Relaxed structures: Pb2SeTe

Biaxial strain was applied to Pb2SeTe in the (100) plane. Positive strain is tensile. Indices refer to the conventional cell of the ordered crystal (Pmc21). On the cubic axes of the simpler crystal in which Se and Te aren't told apart, (100) is of the type {110}. The atoms and the rest of the lattice relaxed, so that the only stress is the imposed one.

Pb2SeTe (Pmc21), -1.5% biaxial strain in the (100) plane, relaxed in PBEsol (VASP):
{"group": "Pmc2_1", "cell": {"a": 4.488, "b": 4.373, "c": 12.511}, "sites": [["Pb", "2a", 0, 0.0002, 0.8679], ["Pb", "2b", 0.5, 0.4986, 0.1262], ["Se", "2a", 0, 0.0003, 0.6275], ["Te", "2b", 0.5, 0.4999, 0.3784]]}

Pb2SeTe (Pmc21), +1.5% biaxial strain in the (100) plane, relaxed in PBEsol (VASP):
{"group": "Pmc2_1", "cell": {"a": 4.394, "b": 4.506, "c": 12.892}, "sites": [["Pb", "2a", 0, 0.0046, 0.3589], ["Pb", "2b", 0.5, 0.4782, 0.1257], ["Se", "2a", 0, 0.0079, 0.1319], ["Te", "2b", 0.5, 0.4943, 0.8835]]}

Pb2SeTe (Pmc21), +3% biaxial strain in the (100) plane, relaxed in PBEsol (VASP):
{"group": "Pmc2_1", "cell": {"a": 4.352, "b": 4.573, "c": 13.082}, "sites": [["Pb", "2a", 0, 0.0115, 0.3564], ["Pb", "2b", 0.5, 0.4692, 0.1242], ["Se", "2a", 0, 0.0154, 0.1341], ["Te", "2b", 0.5, 0.487, 0.8852]]}

Pb2SeTe (Pmc21), +3% biaxial strain in the (100) plane, other dimensions held, relaxed in PBEsol (VASP):
{"group": "Pmc2_1", "cell": {"a": 4.439, "b": 4.573, "c": 13.082}, "sites": [["Pb", "2a", 0, 0.0162, 0.3573], ["Pb", "2b", 0.5, 0.4618, 0.1242], ["Se", "2a", 0, 0.0206, 0.1347], ["Te", "2b", 0.5, 0.4815, 0.8838]]}
